Crystal record: MgZnPI (Pm)

MgZnPI was derived from Zn2PI (R3m; itself made from HgTe by substitution) by making a 1 + 1 superlattice of Zn and Mg (11-20) planes (on the ordered crystal's own axes).

Structure relaxed by PBEsol in the program VASP. Also run on that structure: the hybrid PBE0@PBE (GPAW). Relaxed separately: the machine-learned potential SevenNet-l3i5.

Computing times, on virtual CPUs of a shared server
Method | k-points | One run
PBEsol (VASP) | 7×4×4 | not given
GLLB-SC (GPAW) | 7×4×4 | 1.8 min on 2 CPUs
PBE0@PBE (GPAW) | 4×2×2 | 2.7 min on 2 CPUs
SevenNet-l3i5 | n/a | under 1 s on 1 CPU
One run is the wall time to compute the 8-atom cell from scratch, at fixed geometry with those k-points, plus any analysis of its bands, orbitals and charges, which differs between methods.

Spin-orbit coupling is left out of the properties listed below, though the crystal holds I. The formation energy's elemental references include the I2 molecule and orthorhombic P.

{"space_group": "Pm (No. 6)", "abc_angstrom": [7.26, 4.138, 7.667], "angles": [90, 108.38, 90], "sites": [["P", "1a", 0.123, 0, 0.4014], ["P", "1b", 0.6442, 0.5, 0.3853], ["Mg", "1a", 0.0211, 0, 0.0703], ["Zn", "1b", 0.5203, 0.5, 0.0804], ["Mg", "1a", 0.4733, 0, 0.4256], ["Zn", "1b", 0.9705, 0.5, 0.3988], ["I", "1a", 0.6152, 0, 0.8709], ["I", "1b", 0.1323, 0.5, 0.8673]]}

At 0 K, SevenNet-l3i5 finds no imaginary vibration in a supercell of 16 atoms.

Property | Method and value
Band gap (eV) | PBEsol gives 0.71, PBE0@PBE gives 2.35
Formation energy (eV/atom) | PBEsol gives −0.485, SevenNet-l3i5 gives −0.562
Volume per atom (Å³) | PBEsol gives 27.32, SevenNet-l3i5 gives 28.24
Bulk modulus (GPa) | SevenNet-l3i5 gives 29
Harmonic-mean electron mass (m_e) | PBEsol gives 0.186

In PBEsol the gap is direct in this ordered cell; the valence edge is mainly P p.